Relaxed structures: ScN

Hydrostatic pressure was applied to ScN. The atoms and the lattice relaxed at each pressure.

ScN (Fm-3m), at 5 GPa, relaxed in r2SCAN (VASP):
{"group": "Fm-3m", "cell": {"a": 4.476}, "sites": [["N", "4b", 0, 0, 0.5], ["Sc", "4a", 0, 0, 0]]}

ScN (Fm-3m), at 5 GPa, relaxed in PBEsol (VASP):
{"group": "Fm-3m", "cell": {"a": 4.439}, "sites": [["N", "4b", 0, 0, 0.5], ["Sc", "4a", 0, 0, 0]]}

ScN (Fm-3m), at 5 GPa, relaxed in LDA (GPAW):
{"group": "Fm-3m", "cell": {"a": 4.391}, "sites": [["N", "4b", 0, 0, 0.5], ["Sc", "4a", 0, 0, 0]]}

ScN (Fm-3m), at 5 GPa, relaxed in rSCAN (VASP):
{"group": "Fm-3m", "cell": {"a": 4.469}, "sites": [["N", "4b", 0, 0, 0.5], ["Sc", "4a", 0, 0, 0]]}

ScN (Fm-3m), at 10 GPa, relaxed in r2SCAN (VASP):
{"group": "Fm-3m", "cell": {"a": 4.446}, "sites": [["N", "4b", 0, 0, 0.5], ["Sc", "4a", 0, 0, 0]]}

ScN (Fm-3m), at 10 GPa, relaxed in PBEsol (VASP):
{"group": "Fm-3m", "cell": {"a": 4.409}, "sites": [["N", "4b", 0, 0, 0.5], ["Sc", "4a", 0, 0, 0]]}

ScN (Fm-3m), at 10 GPa, relaxed in LDA (GPAW):
{"group": "Fm-3m", "cell": {"a": 4.363}, "sites": [["N", "4b", 0, 0, 0.5], ["Sc", "4a", 0, 0, 0]]}

ScN (Fm-3m), at 10 GPa, relaxed in rSCAN (VASP):
{"group": "Fm-3m", "cell": {"a": 4.437}, "sites": [["N", "4b", 0, 0, 0.5], ["Sc", "4a", 0, 0, 0]]}

ScN (Fm-3m), at 15 GPa, relaxed in r2SCAN (VASP):
{"group": "Fm-3m", "cell": {"a": 4.417}, "sites": [["N", "4b", 0, 0, 0.5], ["Sc", "4a", 0, 0, 0]]}

ScN (Fm-3m), at 15 GPa, relaxed in PBEsol (VASP):
{"group": "Fm-3m", "cell": {"a": 4.381}, "sites": [["N", "4b", 0, 0, 0.5], ["Sc", "4a", 0, 0, 0]]}

ScN (Fm-3m), at 15 GPa, relaxed in LDA (GPAW):
{"group": "Fm-3m", "cell": {"a": 4.337}, "sites": [["N", "4b", 0, 0, 0.5], ["Sc", "4a", 0, 0, 0]]}

ScN (Fm-3m), at 15 GPa, relaxed in rSCAN (VASP):
{"group": "Fm-3m", "cell": {"a": 4.408}, "sites": [["N", "4b", 0, 0, 0.5], ["Sc", "4a", 0, 0, 0]]}

ScN (Fm-3m), at 20 GPa, relaxed in r2SCAN (VASP):
{"group": "Fm-3m", "cell": {"a": 4.391}, "sites": [["N", "4b", 0, 0, 0.5], ["Sc", "4a", 0, 0, 0]]}

ScN (Fm-3m), at 20 GPa, relaxed in PBEsol (VASP):
{"group": "Fm-3m", "cell": {"a": 4.355}, "sites": [["N", "4b", 0, 0, 0.5], ["Sc", "4a", 0, 0, 0]]}

ScN (Fm-3m), at 20 GPa, relaxed in LDA (GPAW):
{"group": "Fm-3m", "cell": {"a": 4.313}, "sites": [["N", "4b", 0, 0, 0.5], ["Sc", "4a", 0, 0, 0]]}

ScN (Fm-3m), at 20 GPa, relaxed in rSCAN (VASP):
{"group": "Fm-3m", "cell": {"a": 4.382}, "sites": [["N", "4b", 0, 0, 0.5], ["Sc", "4a", 0, 0, 0]]}
